Computed properties of NbRhAl2 (P4/mmm)

The starting structure is a calculated one from the Alexandria database (agm001149808).

The geometry is from r2SCAN (our DFT code, 500 eV cutoff) under symmetry constraints. Values from the hybrid HSE06 (our DFT code) follow a separate relaxation.

Computing times, on virtual CPUs of a shared AMD EPYC server
Method | k-points | One run
r2SCAN (our DFT code) | 12×12×5 | 21 s on 1 CPU
MS0 (VASP) | 12×12×5 | not given
revTPSS (VASP) | 12×12×5 | not given
HSE06 (our DFT code) | 10×10×4 | 30 s on 2 CPUs
PBEsol+DMFT (w2dynamics) | 20×20×8 | not given
One run is the wall time to compute the 4-atom cell from scratch, at fixed geometry with those k-points, plus any analysis of its bands, orbitals and charges, which differs between methods. DMFT's k-points and times are for primitive cells, which can have fewer atoms, and one run covers its bands and all the iterations of its loop.

The plasma energy is the unscreened one, from the bands' slopes on the Fermi surface, which was sampled on a fine grid of its own, and not on the k-mesh. It is not the plasmon's energy, which is shifted by transitions between bands. Among metals that have been measured, Drude fits to optical data mostly come within 10% of such values for simple and noble metals. They are up to about 40% lower for transition metals and their compounds, and lower still for strongly correlated ones. The mean over directions is a root mean square. The resistivity is only the part that phonons cause in a perfect, ordered crystal, by the Boltzmann equation with harmonic phonons and no thermal expansion. In tests, half of 74 compounds measured 1.1 to 2 times r2SCAN's value, or 1.2 to 2.1 times PBEsol's, in part from their defects. A quarter measured more, carbides often several times as much, and a few about a third less than was computed. The mean over directions is the inverse of the mean conductivity, and is near a polycrystal's value. HSE06 tends to make a metal's bands too wide and its moments too large, so a GGA is often nearer to measurement.

data_NbRhAl2
_symmetry_space_group_name_H-M 'P4/mmm'
_symmetry_Int_Tables_number 123
_cell_length_a 2.944
_cell_length_b 2.944
_cell_length_c 6.883
_cell_angle_alpha 90
_cell_angle_beta 90
_cell_angle_gamma 90
loop_
_atom_site_label
_atom_site_fract_x
_atom_site_fract_y
_atom_site_fract_z
Al1 0.5 0.5 0.2843
Nb1 0 0 0
Rh1 0 0 0.5

Formation energy (eV/atom): r2SCAN gives −0.765, HSE06 gives −0.872
Volume per atom (Å³): r2SCAN gives 14.91, HSE06 gives 14.77
Resistivity from phonons at 300 K (mean over directions), in μΩ cm: r2SCAN gives 11.9
Drude plasma energy (mean over directions), in eV: r2SCAN gives 4.81

It has no band gap in r2SCAN, and the states at the Fermi level are mainly Nb d and Rh d. It has none in HSE06 either. Dynamical mean-field theory (PBEsol+DMFT in w2dynamics; U = 3 eV and J = 0.48 eV on Nb d; U = 4.5 eV and J = 0.67 eV on Rh d) describes the paramagnet at 600 K. Such results depend on U and J. The paramagnet is a Fermi liquid. It has a mass enhancement of 1.1 and no large unscreened d moment.

At 0 K, r2SCAN finds no imaginary vibration in a supercell of 128 atoms.